Relaxed structures: InGa6P7

In InGa6P7, every Ga atom was replaced by B or Al. Each began in the structure of InGa6P7, and the atoms and the lattice relaxed within its symmetry.

InGa6P7 (Imm2), relaxed in vdW-DF2 (VASP):
{"group": "Imm2", "cell": {"a": 4.026, "b": 28.221, "c": 5.698}, "sites": [["Ga", "4d", 0, 0.1455, 0.9985], ["Ga", "4d", 0, 0.2856, 0.9977], ["Ga", "4d", 0, 0.4256, 0.0015], ["In", "2a", 0, 0, 0.0019], ["P", "2b", 0, 0.5, 0.7838], ["P", "4d", 0, 0.0765, 0.7435], ["P", "4d", 0, 0.2154, 0.7459], ["P", "4d", 0, 0.3559, 0.7451]]}

InGa6P7 (Imm2), relaxed in HSE06 (our DFT code):
{"group": "Imm2", "cell": {"a": 3.904, "b": 27.375, "c": 5.527}, "sites": [["Ga", "4d", 0, 0.1456, 0.001], ["Ga", "4d", 0, 0.2857, 0.0018], ["Ga", "4d", 0, 0.4256, 0.9989], ["In", "2a", 0, 0, 0.9996], ["P", "2b", 0, 0.5, 0.2164], ["P", "4d", 0, 0.0765, 0.2566], ["P", "4d", 0, 0.2155, 0.254], ["P", "4d", 0, 0.3559, 0.2548]]}

InGa6P7 (Imm2), relaxed in LDA (CP2K):
{"group": "Imm2", "cell": {"a": 3.86, "b": 27.071, "c": 5.465}, "sites": [["Ga", "4d", 0, 0.1457, 0.9993], ["Ga", "4d", 0, 0.2857, 0.9984], ["Ga", "4d", 0, 0.4255, 0.0009], ["In", "2a", 0, 0, 0.9997], ["P", "2b", 0, 0.5, 0.7847], ["P", "4d", 0, 0.0768, 0.7432], ["P", "4d", 0, 0.2156, 0.7459], ["P", "4d", 0, 0.3558, 0.7451]]}

InB6P7 (Imm2), relaxed in PBEsol (our DFT code):
{"group": "Imm2", "cell": {"a": 3.236, "b": 23.952, "c": 4.675}, "sites": [["B", "4d", 0, 0.1528, 0.9938], ["B", "4d", 0, 0.2846, 0.9918], ["B", "4d", 0, 0.4168, 0.9992], ["In", "2a", 0, 0, 0.9824], ["P", "2b", 0, 0.5, 0.8783], ["P", "4d", 0, 0.0901, 0.7334], ["P", "4d", 0, 0.2182, 0.74], ["P", "4d", 0, 0.3514, 0.7365]]}

InB6P7 (Imm2), relaxed in r2SCAN+D3(BJ)-ATM (our DFT code):
{"group": "Imm2", "cell": {"a": 3.252, "b": 23.912, "c": 4.692}, "sites": [["B", "4d", 0, 0.1524, 0.0059], ["B", "4d", 0, 0.2846, 0.0076], ["B", "4d", 0, 0.4171, 0.9994], ["In", "2a", 0, 0, 0.0165], ["P", "2b", 0, 0.5, 0.1294], ["P", "4d", 0, 0.0896, 0.2665], ["P", "4d", 0, 0.2181, 0.2593], ["P", "4d", 0, 0.3516, 0.2634]]}

InB6P7 (Imm2), relaxed in HSE06 (our DFT code):
{"group": "Imm2", "cell": {"a": 3.29, "b": 23.619, "c": 4.719}, "sites": [["B", "4d", 0, 0.1517, 0.0047], ["B", "4d", 0, 0.2852, 0.0063], ["B", "4d", 0, 0.4189, 0.9973], ["In", "2a", 0, 0, 0.0098], ["P", "2b", 0, 0.5, 0.141], ["P", "4d", 0, 0.0887, 0.2689], ["P", "4d", 0, 0.2179, 0.2588], ["P", "4d", 0, 0.3527, 0.2636]]}

InAl6P7 (Imm2), relaxed in PBEsol (our DFT code):
{"group": "Imm2", "cell": {"a": 3.907, "b": 27.361, "c": 5.522}, "sites": [["Al", "4d", 0, 0.1455, 0.9995], ["Al", "4d", 0, 0.2857, 0.9984], ["Al", "4d", 0, 0.4258, 0.0012], ["In", "2a", 0, 0, 0.0001], ["P", "2b", 0, 0.5, 0.7842], ["P", "4d", 0, 0.0765, 0.7427], ["P", "4d", 0, 0.2155, 0.7457], ["P", "4d", 0, 0.356, 0.7454]]}

InAl6P7 (Imm2), relaxed in vdW-DF2 (VASP):
{"group": "Imm2", "cell": {"a": 3.982, "b": 27.932, "c": 5.638}, "sites": [["Al", "4d", 0, 0.1457, 0.999], ["Al", "4d", 0, 0.2856, 0.9978], ["Al", "4d", 0, 0.4254, 0.0014], ["In", "2a", 0, 0, 0.0006], ["P", "2b", 0, 0.5, 0.79], ["P", "4d", 0, 0.0775, 0.7409], ["P", "4d", 0, 0.2155, 0.7457], ["P", "4d", 0, 0.3558, 0.7449]]}

InAl6P7 (Imm2), relaxed in r2SCAN+D3(BJ)-ATM (our DFT code):
{"group": "Imm2", "cell": {"a": 3.9, "b": 27.33, "c": 5.516}, "sites": [["Al", "4d", 0, 0.1455, 0.9994], ["Al", "4d", 0, 0.2856, 0.9983], ["Al", "4d", 0, 0.4257, 0.0011], ["In", "2a", 0, 0, 0.9998], ["P", "2b", 0, 0.5, 0.7852], ["P", "4d", 0, 0.0767, 0.7424], ["P", "4d", 0, 0.2155, 0.7458], ["P", "4d", 0, 0.3559, 0.7454]]}

InAl6P7 (Imm2), relaxed in HSE06 (our DFT code):
{"group": "Imm2", "cell": {"a": 3.911, "b": 27.401, "c": 5.531}, "sites": [["Al", "4d", 0, 0.1455, 0.9993], ["Al", "4d", 0, 0.2856, 0.9982], ["Al", "4d", 0, 0.4257, 0.0012], ["In", "2a", 0, 0, 0.0004], ["P", "2b", 0, 0.5, 0.7847], ["P", "4d", 0, 0.0766, 0.7426], ["P", "4d", 0, 0.2154, 0.7457], ["P", "4d", 0, 0.3559, 0.7453]]}

InAl6P7 (Imm2), relaxed in LDA (CP2K):
{"group": "Imm2", "cell": {"a": 3.877, "b": 27.16, "c": 5.481}, "sites": [["Al", "4d", 0, 0.1455, 0.9996], ["Al", "4d", 0, 0.2857, 0.9985], ["Al", "4d", 0, 0.4258, 0.0011], ["In", "2a", 0, 0, 0.9996], ["P", "2b", 0, 0.5, 0.7846], ["P", "4d", 0, 0.0767, 0.7423], ["P", "4d", 0, 0.2154, 0.7459], ["P", "4d", 0, 0.356, 0.7455]]}

InAl6P7 (Imm2), held on the lattice of InGa6P7, relaxed in r2SCAN (our DFT code):
{"group": "Imm2", "cell": {"a": 3.895, "b": 27.325, "c": 5.517}, "sites": [["Al", "4d", 0, 0.1455, 0.9994], ["Al", "4d", 0, 0.2856, 0.9982], ["Al", "4d", 0, 0.4257, 0.0011], ["In", "2a", 0, 0, 0.9998], ["P", "2b", 0, 0.5, 0.7853], ["P", "4d", 0, 0.0767, 0.7425], ["P", "4d", 0, 0.2155, 0.7458], ["P", "4d", 0, 0.3559, 0.7454]]}

InAl6P7 (Imm2), held on the lattice of InGa6P7, relaxed in PBEsol (our DFT code):
{"group": "Imm2", "cell": {"a": 3.885, "b": 27.248, "c": 5.501}, "sites": [["Al", "4d", 0, 0.1455, 0.9995], ["Al", "4d", 0, 0.2857, 0.9984], ["Al", "4d", 0, 0.4257, 0.001], ["In", "2a", 0, 0, 0.9996], ["P", "2b", 0, 0.5, 0.7845], ["P", "4d", 0, 0.0766, 0.7429], ["P", "4d", 0, 0.2155, 0.7458], ["P", "4d", 0, 0.356, 0.7454]]}

InAl6P7 (Imm2), held on the lattice of InGa6P7, relaxed in r2SCAN+D3(BJ)-ATM (our DFT code):
{"group": "Imm2", "cell": {"a": 3.881, "b": 27.231, "c": 5.497}, "sites": [["Al", "4d", 0, 0.1456, 0.9995], ["Al", "4d", 0, 0.2857, 0.9983], ["Al", "4d", 0, 0.4257, 0.001], ["In", "2a", 0, 0, 0.9994], ["P", "2b", 0, 0.5, 0.7855], ["P", "4d", 0, 0.0767, 0.7425], ["P", "4d", 0, 0.2155, 0.7458], ["P", "4d", 0, 0.3559, 0.7454]]}

InAl6P7 (Imm2), held on the lattice of InGa6P7, relaxed in HSE06 (our DFT code):
{"group": "Imm2", "cell": {"a": 3.904, "b": 27.375, "c": 5.527}, "sites": [["Al", "4d", 0, 0.1455, 0.9992], ["Al", "4d", 0, 0.2856, 0.9982], ["Al", "4d", 0, 0.4257, 0.0012], ["In", "2a", 0, 0, 0.0002], ["P", "2b", 0, 0.5, 0.7848], ["P", "4d", 0, 0.0766, 0.7427], ["P", "4d", 0, 0.2154, 0.7458], ["P", "4d", 0, 0.3559, 0.7454]]}
